Relaxed structures: SiC

In SiC, every Si atom was replaced by Ge or Sn. Each began in the structure of SiC, and the atoms and the lattice relaxed within its symmetry.

GeC (P-6m2), relaxed in rev-vdW-DF2 (VASP):
{"group": "P-6m2", "cell": {"a": 3.234, "c": 6.983}, "sites": [["C", "1b", 0, 0, 0.5], ["C", "1c", "1/3", "2/3", 0], ["Ge", "1a", 0, 0, 0], ["Ge", "1f", "2/3", "1/3", 0.5]]}

SnC (P-6m2), unstable to distortion according to a learned potential, relaxed in rev-vdW-DF2 (VASP):
{"group": "P-6m2", "cell": {"a": 3.601, "c": 6.732}, "sites": [["C", "1b", 0, 0, 0.5], ["C", "1c", "1/3", "2/3", 0], ["Sn", "1a", 0, 0, 0], ["Sn", "1f", "2/3", "1/3", 0.5]]}
